Relaxed structures: MgScZr2

One point defect at a time was put into MgScZr2: Mg-on-Sc antisite; Mg-on-Zr antisite (next to 4 Mg, 2 Sc and 6 Zr); Zr vacancy (next to 2 Mg, 4 Sc and 6 Zr). The perfect cell has 32 atoms. Its lattice was held, and the atoms relaxed.

MgScZr2 (Pmm2), relaxed in PBEsol:
{"group": "Pmm2", "cell": {"a": 3.197, "b": 4.323, "c": 6.491}, "sites": [["Mg", "1d", 0.5, 0.5, 0.7416], ["Sc", "1a", 0, 0, 0.0003], ["Zr", "1a", 0, 0, 0.4771], ["Zr", "1d", 0.5, 0.5, 0.2521]]}

A neutral Mg-on-Sc antisite in MgScZr2 (Pmm2), 32-atom cell, relaxed in r2SCAN:
{"group": "Fmm2", "cell": {"a": 12.977, "b": 17.641, "c": 13.086}, "sites": [["Mg", "4a", 0, 0, 0.9906], ["Mg", "16e", 0.1241, 0.1253, 0.8714], ["Mg", "16e", 0.1252, 0.1239, 0.3704], ["Sc", "4a", 0, 0, 0.4988], ["Sc", "8b", 0.25, 0.25, 0.0001], ["Sc", "8c", 0, 0.2484, 0.5006], ["Sc", "8d", 0.249, 0, 0.0013], ["Zr", "4a", 0, 0, 0.2324], ["Zr", "4a", 0, 0, 0.737], ["Zr", "8b", 0.25, 0.25, 0.2382], ["Zr", "8c", 0, 0.249, 0.2387], ["Zr", "8d", 0.2496, 0, 0.2391], ["Zr", "16e", 0.1251, 0.125, 0.6285], ["Zr", "16e", 0.1258, 0.1252, 0.1271]]}

A neutral Mg-on-Sc antisite in MgScZr2 (Pmm2), 32-atom cell, relaxed in PBEsol:
{"group": "Fmm2", "cell": {"a": 12.787, "b": 17.291, "c": 12.981}, "sites": [["Mg", "4a", 0, 0, 0.9907], ["Mg", "16e", 0.1246, 0.1252, 0.8713], ["Mg", "16e", 0.1251, 0.1238, 0.3708], ["Sc", "4a", 0, 0, 0.4996], ["Sc", "8b", 0.25, 0.25, 0.0005], ["Sc", "8c", 0, 0.249, 0.5013], ["Sc", "8d", 0.2495, 0, 0.0017], ["Zr", "4a", 0, 0, 0.233], ["Zr", "4a", 0, 0, 0.737], ["Zr", "8b", 0.25, 0.25, 0.2387], ["Zr", "8c", 0, 0.2489, 0.2398], ["Zr", "8d", 0.2497, 0, 0.2391], ["Zr", "16e", 0.1245, 0.1255, 0.627], ["Zr", "16e", 0.1261, 0.1253, 0.1265]]}

A neutral Mg-on-Zr antisite (next to 4 Mg, 2 Sc and 6 Zr) in MgScZr2 (Pmm2), 32-atom cell, relaxed in r2SCAN:
{"group": "Fmm2", "cell": {"a": 12.977, "b": 17.641, "c": 13.086}, "sites": [["Mg", "4a", 0, 0, 0.7508], ["Mg", "16e", 0.1248, 0.1248, 0.8698], ["Mg", "16e", 0.1256, 0.1242, 0.3709], ["Sc", "4a", 0, 0, 0.0048], ["Sc", "4a", 0, 0, 0.506], ["Sc", "8b", 0.25, 0.25, 0.0013], ["Sc", "8c", 0, 0.2482, 0.4961], ["Sc", "8d", 0.2491, 0, 0.4979], ["Zr", "4a", 0, 0, 0.241], ["Zr", "8b", 0.25, 0.25, 0.24], ["Zr", "8c", 0, 0.2485, 0.2352], ["Zr", "8d", 0.2496, 0, 0.2354], ["Zr", "16e", 0.126, 0.125, 0.1272], ["Zr", "16e", 0.1274, 0.1276, 0.6246]]}

A neutral Mg-on-Zr antisite (next to 4 Mg, 2 Sc and 6 Zr) in MgScZr2 (Pmm2), 32-atom cell, relaxed in PBEsol:
{"group": "Fmm2", "cell": {"a": 12.787, "b": 17.291, "c": 12.981}, "sites": [["Mg", "4a", 0, 0, 0.7505], ["Mg", "16e", 0.125, 0.1248, 0.8702], ["Mg", "16e", 0.1255, 0.1242, 0.3708], ["Sc", "4a", 0, 0, 0.0059], ["Sc", "4a", 0, 0, 0.5064], ["Sc", "8b", 0.25, 0.25, 0.001], ["Sc", "8c", 0, 0.248, 0.4969], ["Sc", "8d", 0.2494, 0, 0.499], ["Zr", "4a", 0, 0, 0.2415], ["Zr", "8b", 0.25, 0.25, 0.2397], ["Zr", "8c", 0, 0.2488, 0.236], ["Zr", "8d", 0.2495, 0, 0.2358], ["Zr", "16e", 0.1253, 0.1253, 0.1261], ["Zr", "16e", 0.1276, 0.1275, 0.6237]]}

A neutral Zr vacancy (next to 2 Mg, 4 Sc and 6 Zr) in MgScZr2 (Pmm2), 32-atom cell, relaxed in r2SCAN:
{"group": "Fmm2", "cell": {"a": 12.977, "b": 17.641, "c": 13.086}, "sites": [["Mg", "4a", 0, 0, 0.3616], ["Mg", "4a", 0, 0, 0.8692], ["Mg", "8b", 0.25, 0.25, 0.3713], ["Mg", "8c", 0, 0.2494, 0.8716], ["Mg", "8d", 0.2496, 0, 0.8711], ["Sc", "16e", 0.1225, 0.1226, 0.5016], ["Sc", "16e", 0.1276, 0.1237, 0.9981], ["Zr", "4a", 0, 0, 0.1212], ["Zr", "8b", 0.25, 0.25, 0.1278], ["Zr", "8c", 0, 0.2488, 0.1279], ["Zr", "8d", 0.2431, 0, 0.1304], ["Zr", "16e", 0.1242, 0.1259, 0.7361], ["Zr", "16e", 0.1266, 0.1248, 0.2408]]}

A neutral Zr vacancy (next to 2 Mg, 4 Sc and 6 Zr) in MgScZr2 (Pmm2), 32-atom cell, relaxed in PBEsol:
{"group": "Fmm2", "cell": {"a": 12.787, "b": 17.291, "c": 12.981}, "sites": [["Mg", "4a", 0, 0, 0.3629], ["Mg", "4a", 0, 0, 0.8688], ["Mg", "8b", 0.25, 0.25, 0.3714], ["Mg", "8c", 0, 0.2494, 0.8719], ["Mg", "8d", 0.2494, 0, 0.8707], ["Sc", "16e", 0.1228, 0.1215, 0.5023], ["Sc", "16e", 0.127, 0.1241, 0.9982], ["Zr", "4a", 0, 0, 0.121], ["Zr", "8b", 0.25, 0.25, 0.1265], ["Zr", "8c", 0, 0.2489, 0.127], ["Zr", "8d", 0.241, 0, 0.1289], ["Zr", "16e", 0.1244, 0.1252, 0.7359], ["Zr", "16e", 0.126, 0.1254, 0.2418]]}
